Relaxed structures: Ca6PdSb2

The amount of Sn in Ca6PdSb2 was varied, by putting it in place of one Sb atom in cells of 27 and 18 atoms. In each cell the atoms and the lattice relaxed.

Ca6PdSb2 (P-62m), relaxed in rMS-RPBEl (VASP):
{"group": "P-62m", "cell": {"a": 8.48, "c": 4.569}, "sites": [["Ca", "3f", 0, 0.4103, 0], ["Ca", "3g", 0, 0.7543, 0.5], ["Pd", "1a", 0, 0, 0], ["Sb", "2d", "1/3", "2/3", 0.5]]}

Ca6PdSb2 (P-62m), relaxed in LAK (VASP):
{"group": "P-62m", "cell": {"a": 8.418, "c": 4.544}, "sites": [["Ca", "3f", 0, 0.4137, 0], ["Ca", "3g", 0, 0.7523, 0.5], ["Pd", "1a", 0, 0, 0], ["Sb", "2d", "1/3", "2/3", 0.5]]}

Sn substituting for Sb in Ca6PdSb2 (P-62m), 16.7% Sn, relaxed in r2SCAN (VASP):
{"group": "R3", "cell": {"a": 14.418, "c": 13.632}, "sites": [["Ca", "9b", 0.0808, 0.5838, 0.5004], ["Ca", "9b", 0.0813, 0.8302, 0.5006], ["Ca", "9b", 0.0816, 0.5837, 0.8324], ["Ca", "9b", 0.194, 0.0591, 0.3319], ["Ca", "9b", 0.1953, 0.0604, 0.0006], ["Ca", "9b", 0.1967, 0.0604, 0.6675], ["Pd", "9b", 0.0017, 0.6675, 0.3334], ["Sb", "3a", 0, 0, 0.5028], ["Sb", "3a", 0, 0, 0.8311], ["Sb", "9b", 0.0003, 0.3353, 0.1667], ["Sn", "3a", 0, 0, 0.1661]]}

Sn substituting for Sb in Ca6PdSb2 (P-62m), 16.7% Sn, relaxed in PBEsol (GPAW):
{"group": "R3", "cell": {"a": 14.264, "c": 13.436}, "sites": [["Ca", "9b", 0.0808, 0.5839, 0.8338], ["Ca", "9b", 0.0812, 0.8303, 0.8337], ["Ca", "9b", 0.0815, 0.5836, 0.1658], ["Ca", "9b", 0.1949, 0.0602, 0.6656], ["Ca", "9b", 0.1963, 0.0617, 0.3335], ["Ca", "9b", 0.197, 0.0614, 0.0009], ["Pd", "9b", 0.0015, 0.6674, 0.6667], ["Sb", "3a", 0, 0, 0.1647], ["Sb", "3a", 0, 0, 0.836], ["Sb", "9b", 0.0003, 0.3352, 0.5], ["Sn", "3a", 0, 0, 0.4994]]}

Sn substituting for Sb in Ca6PdSb2 (P-62m), 16.7% Sn, relaxed in rMS-RPBEl (VASP):
{"group": "R3", "cell": {"a": 14.653, "c": 13.834}, "sites": [["Ca", "9b", 0.0805, 0.5836, 0.8337], ["Ca", "9b", 0.081, 0.8302, 0.8338], ["Ca", "9b", 0.082, 0.5833, 0.1658], ["Ca", "9b", 0.195, 0.0604, 0.6657], ["Ca", "9b", 0.1961, 0.0618, 0.3333], ["Ca", "9b", 0.1969, 0.0614, 0.001], ["Pd", "9b", 0.0013, 0.6675, 0.6667], ["Sb", "3a", 0, 0, 0.1646], ["Sb", "3a", 0, 0, 0.8361], ["Sb", "9b", 0.0003, 0.3356, 0.5], ["Sn", "3a", 0, 0, 0.4994]]}

Sn substituting for Sb in Ca6PdSb2 (P-62m), 25% Sn, relaxed in r2SCAN (VASP):
{"group": "P-6", "cell": {"a": 8.325, "c": 9.105}, "sites": [["Ca", "3j", 0.4217, 0.335, 0], ["Ca", "3k", 0.4208, 0.3343, 0.5], ["Ca", "6l", 0.0743, 0.3292, 0.2487], ["Pd", "2i", "2/3", "1/3", 0.2528], ["Sb", "1b", 0, 0, 0.5], ["Sb", "1c", "1/3", "2/3", 0], ["Sb", "1d", "1/3", "2/3", 0.5], ["Sn", "1a", 0, 0, 0]]}

Sn substituting for Sb in Ca6PdSb2 (P-62m), 25% Sn, relaxed in PBEsol (GPAW):
{"group": "P-6", "cell": {"a": 8.24, "c": 8.96}, "sites": [["Ca", "3j", 0.4217, 0.3351, 0], ["Ca", "3k", 0.4205, 0.334, 0.5], ["Ca", "6l", 0.0734, 0.33, 0.2491], ["Pd", "2i", "2/3", "1/3", 0.2524], ["Sb", "1b", 0, 0, 0.5], ["Sb", "1c", "1/3", "2/3", 0], ["Sb", "1d", "1/3", "2/3", 0.5], ["Sn", "1a", 0, 0, 0]]}

Sn substituting for Sb in Ca6PdSb2 (P-62m), 25% Sn, relaxed in rMS-RPBEl (VASP):
{"group": "P-6", "cell": {"a": 8.47, "c": 9.21}, "sites": [["Ca", "3j", 0.422, 0.3359, 0], ["Ca", "3k", 0.4211, 0.3346, 0.5], ["Ca", "6l", 0.0735, 0.329, 0.2493], ["Pd", "2i", "2/3", "1/3", 0.2526], ["Sb", "1b", 0, 0, 0.5], ["Sb", "1c", "1/3", "2/3", 0], ["Sb", "1d", "1/3", "2/3", 0.5], ["Sn", "1a", 0, 0, 0]]}

Sn substituting for Sb in Ca6PdSb2 (P-62m), 25% Sn, relaxed in LAK (VASP):
{"group": "P-6", "cell": {"a": 8.409, "c": 9.176}, "sites": [["Ca", "3j", 0.4207, 0.3356, 0], ["Ca", "3k", 0.418, 0.3334, 0.5], ["Ca", "6l", 0.0733, 0.3305, 0.2499], ["Pd", "2i", "2/3", "1/3", 0.2531], ["Sb", "1b", 0, 0, 0.5], ["Sb", "1c", "1/3", "2/3", 0], ["Sb", "1d", "1/3", "2/3", 0.5], ["Sn", "1a", 0, 0, 0]]}
